Relaxed structures: ZrCoPt2

In ZrCoPt2, one Pt atom in 16 was replaced by Cu or Ir. All runs used one cell of 32 atoms, in which the atoms and the lattice relaxed.

ZrCoPt2 (P4/mmm), spin-polarized, relaxed in r2SCAN:
{"group": "P4/mmm", "cell": {"a": 3.921, "c": 3.973}, "sites": [["Co", "1c", 0.5, 0.5, 0], ["Pt", "2e", 0, 0.5, 0.5], ["Zr", "1a", 0, 0, 0]]}

ZrCoPt2 (P4/mmm), spin-polarized, relaxed in PBEsol:
{"group": "P4/mmm", "cell": {"a": 3.878, "c": 3.95}, "sites": [["Co", "1c", 0.5, 0.5, 0], ["Pt", "2e", 0, 0.5, 0.5], ["Zr", "1a", 0, 0, 0]]}

ZrCoPt2 (P4/mmm), spin-polarized, relaxed in r2SCAN+rVV10:
{"group": "P4/mmm", "cell": {"a": 3.907, "c": 3.959}, "sites": [["Co", "1c", 0.5, 0.5, 0], ["Pt", "2e", 0, 0.5, 0.5], ["Zr", "1a", 0, 0, 0]]}

Cu substituting for Pt in ZrCoPt2 (P4/mmm), 1 in 16, spin-polarized, relaxed in r2SCAN:
{"group": "Fmmm", "cell": {"a": 7.941, "b": 15.607, "c": 15.663}, "sites": [["Co", "16k", 0.25, 0.1251, 0.25], ["Co", "16o", 0.2492, 0.1241, 0], ["Cu", "4a", 0, 0, 0], ["Pt", "4b", 0, 0, 0.5], ["Pt", "8c", 0, 0.25, 0.25], ["Pt", "8h", 0, 0.2486, 0], ["Pt", "8i", 0, 0, 0.2496], ["Pt", "16m", 0, 0.1232, 0.1234], ["Pt", "16m", 0, 0.1255, 0.3749], ["Zr", "16j", 0.25, 0.25, 0.1255], ["Zr", "16n", 0.2499, 0, 0.375]]}

Cu substituting for Pt in ZrCoPt2 (P4/mmm), 1 in 16, spin-polarized, relaxed in PBEsol:
{"group": "Fmmm", "cell": {"a": 7.9, "b": 15.445, "c": 15.481}, "sites": [["Co", "16k", 0.25, 0.1249, 0.25], ["Co", "16o", 0.2495, 0.1242, 0.5], ["Cu", "4b", 0, 0, 0.5], ["Pt", "4a", 0, 0, 0], ["Pt", "8c", 0, 0.25, 0.25], ["Pt", "8h", 0, 0.2489, 0.5], ["Pt", "8i", 0, 0, 0.2503], ["Pt", "16m", 0, 0.1232, 0.3769], ["Pt", "16m", 0, 0.1252, 0.125], ["Zr", "16j", 0.25, 0.25, 0.1253], ["Zr", "16n", 0.25, 0, 0.3753]]}

Cu substituting for Pt in ZrCoPt2 (P4/mmm), 1 in 16, spin-polarized, relaxed in r2SCAN+rVV10:
{"group": "Fmmm", "cell": {"a": 7.915, "b": 15.55, "c": 15.598}, "sites": [["Co", "16k", 0.25, 0.125, 0.25], ["Co", "16o", 0.2492, 0.1241, 0.5], ["Cu", "4b", 0, 0, 0.5], ["Pt", "4a", 0, 0, 0], ["Pt", "8c", 0, 0.25, 0.25], ["Pt", "8h", 0, 0.2487, 0.5], ["Pt", "8i", 0, 0, 0.2504], ["Pt", "16m", 0, 0.1232, 0.3766], ["Pt", "16m", 0, 0.1254, 0.125], ["Zr", "16j", 0.25, 0.25, 0.1255], ["Zr", "16n", 0.25, 0, 0.3751]]}

Ir substituting for Pt in ZrCoPt2 (P4/mmm), 1 in 16, spin-polarized, relaxed in r2SCAN:
{"group": "Fmmm", "cell": {"a": 7.916, "b": 15.677, "c": 15.737}, "sites": [["Co", "16j", 0.25, 0.25, 0.1252], ["Co", "16n", 0.2492, 0, 0.3751], ["Ir", "4b", 0, 0, 0.5], ["Pt", "4a", 0, 0, 0], ["Pt", "8c", 0, 0.25, 0.25], ["Pt", "8h", 0, 0.2495, 0], ["Pt", "8i", 0, 0, 0.2494], ["Pt", "16m", 0, 0.1249, 0.3747], ["Pt", "16m", 0, 0.125, 0.1248], ["Zr", "16k", 0.25, 0.1252, 0.25], ["Zr", "16o", 0.2467, 0.1232, 0.5]]}

Ir substituting for Pt in ZrCoPt2 (P4/mmm), 1 in 16, spin-polarized, relaxed in PBEsol:
{"group": "Fmmm", "cell": {"a": 7.881, "b": 15.494, "c": 15.548}, "sites": [["Co", "16j", 0.25, 0.25, 0.1253], ["Co", "16n", 0.2491, 0, 0.3752], ["Ir", "4b", 0, 0, 0.5], ["Pt", "4a", 0, 0, 0], ["Pt", "8c", 0, 0.25, 0.25], ["Pt", "8h", 0, 0.2497, 0], ["Pt", "8i", 0, 0, 0.2495], ["Pt", "16m", 0, 0.1249, 0.3749], ["Pt", "16m", 0, 0.1251, 0.1248], ["Zr", "16k", 0.25, 0.1251, 0.25], ["Zr", "16o", 0.2473, 0.1235, 0.5]]}

Ir substituting for Pt in ZrCoPt2 (P4/mmm), 1 in 16, spin-polarized, relaxed in r2SCAN+rVV10:
{"group": "Fmmm", "cell": {"a": 7.889, "b": 15.618, "c": 15.676}, "sites": [["Co", "16j", 0.25, 0.25, 0.1252], ["Co", "16n", 0.2492, 0, 0.3751], ["Ir", "4b", 0, 0, 0.5], ["Pt", "4a", 0, 0, 0], ["Pt", "8c", 0, 0.25, 0.25], ["Pt", "8h", 0, 0.2496, 0], ["Pt", "8i", 0, 0, 0.2494], ["Pt", "16m", 0, 0.1249, 0.3747], ["Pt", "16m", 0, 0.125, 0.1248], ["Zr", "16k", 0.25, 0.1252, 0.25], ["Zr", "16o", 0.2468, 0.1233, 0.5]]}
